Relaxed structures: UCu5

One point defect at a time was put into UCu5: Cu vacancy (16-fold site); U vacancy; Cu-on-U antisite. The perfect cell has 24 atoms. In each cell the atoms and the lattice relaxed.

UCu5 (F-43m), relaxed in PBEsol:
{"group": "F-43m", "cell": {"a": 6.909}, "sites": [["Cu", "4c", 0.25, 0.25, 0.25], ["Cu", "16e", 0.1236, 0.1236, 0.6236], ["U", "4a", 0, 0, 0]]}

A neutral Cu vacancy (16-fold site) in UCu5 (F-43m), 24-atom cell, spin-polarized, relaxed in PBEsol:
{"group": "P-43m", "cell": {"a": 6.92}, "sites": [["Cu", "3c", 0, 0.5, 0.5], ["Cu", "4e", 0.3745, 0.3745, 0.3745], ["Cu", "12i", 0.1282, 0.1282, 0.3762], ["U", "4e", 0.2449, 0.2449, 0.7551]]}

A neutral U vacancy in UCu5 (F-43m), 24-atom cell, spin-polarized, relaxed in PBEsol:
{"group": "P-43m", "cell": {"a": 6.852}, "sites": [["Cu", "4e", 0.2499, 0.2499, 0.2499], ["Cu", "4e", 0.3753, 0.3753, 0.6247], ["Cu", "12i", 0.1212, 0.1212, 0.6292], ["U", "3c", 0, 0.5, 0.5]]}

A neutral U vacancy in UCu5 (F-43m), 24-atom cell, spin-polarized, relaxed in r2SCAN (doubtful):
{"group": "P-43m", "cell": {"a": 6.929}, "sites": [["Cu", "4e", 0.2438, 0.2438, 0.2438], ["Cu", "4e", 0.3755, 0.3755, 0.6245], ["Cu", "12i", 0.1199, 0.1199, 0.6319], ["U", "3c", 0, 0.5, 0.5]]}

A neutral Cu-on-U antisite in UCu5 (F-43m), 24-atom cell, spin-polarized, relaxed in PBEsol:
{"group": "P-43m", "cell": {"a": 6.845}, "sites": [["Cu", "1a", 0, 0, 0], ["Cu", "4e", 0.2441, 0.2441, 0.2441], ["Cu", "4e", 0.3752, 0.3752, 0.6248], ["Cu", "12i", 0.1203, 0.1203, 0.6314], ["U", "3c", 0, 0.5, 0.5]]}

A neutral Cu-on-U antisite in UCu5 (F-43m), 24-atom cell, spin-polarized, relaxed in r2SCAN (doubtful):
{"group": "P-43m", "cell": {"a": 6.927}, "sites": [["Cu", "1a", 0, 0, 0], ["Cu", "4e", 0.2363, 0.2363, 0.2363], ["Cu", "4e", 0.3755, 0.3755, 0.6245], ["Cu", "12i", 0.1191, 0.1191, 0.6339], ["U", "3c", 0, 0.5, 0.5]]}
